Relaxed structures: TiCoNiSi2

Films of TiCoNiSi2 with (100) faces were cut to different thicknesses. Each has the bulk's composition, and bare surfaces. The in-plane lattice was held at the bulk's, and all atoms relaxed.

The (100) surface of TiCoNiSi2 (I-4m2), 3.6 Å film, relaxed in PBEsol (Quantum ESPRESSO):
10
Lattice="9.8278 0 0 0 3.5645 0 0 0 14.7841" pbc="T T F"
Si 8.849 1.782 5.746
Co 7.656 0 6.067
Si 1.252 1.782 6.814
Ni 2.443 0 7.134
Ti 4.37 1.782 7.224
Ti 9.284 0 7.56
Ni 7.357 1.782 7.651
Si 6.166 0 7.97
Co 2.742 1.782 8.717
Si 3.935 0 9.038

The (100) surface of TiCoNiSi2 (I-4m2), 5.4 Å film, relaxed in PBEsol (Quantum ESPRESSO):
15
Lattice="9.8278 0 0 0 3.5645 0 0 0 16.5683" pbc="T T F"
Si 8.657 1.782 6.295
Si 1.149 1.782 6.367
Ni 2.421 0 6.528
Co 7.403 0 6.539
Ti 4.935 1.782 6.881
Si 3.73 0 8.284
Si 6.102 0 8.284
Ti 9.791 0 8.284
Co 2.366 1.782 8.284
Ni 7.503 1.782 8.284
Ti 4.935 1.782 9.687
Ni 2.421 0 10.041
Co 7.403 0 10.03
Si 1.149 1.782 10.201
Si 8.657 1.782 10.274

The (100) surface of TiCoNiSi2 (I-4m2), 7.1 Å film, relaxed in PBEsol (Quantum ESPRESSO):
20
Lattice="9.8278 0 0 0 3.5645 0 0 0 18.3524" pbc="T T F"
Ni 2.158 0 6.376
Si 0.915 1.782 6.357
Si 8.386 1.782 6.402
Co 7.269 0 6.905
Ti 5.566 1.782 6.89
Si 3.914 0 7.889
Co 2.637 1.782 7.936
Ti 9.59 0 8.226
Ni 7.51 1.782 8.608
Si 6.106 0 8.768
Si 1.192 1.782 9.584
Ni 2.597 0 9.745
Ti 4.677 1.782 10.126
Co 7.551 0 10.416
Si 8.828 1.782 10.464
Co 2.355 1.782 11.447
Ti 0.652 0 11.463
Si 3.472 0 11.95
Si 5.828 0 11.995
Ni 7.072 1.782 11.976
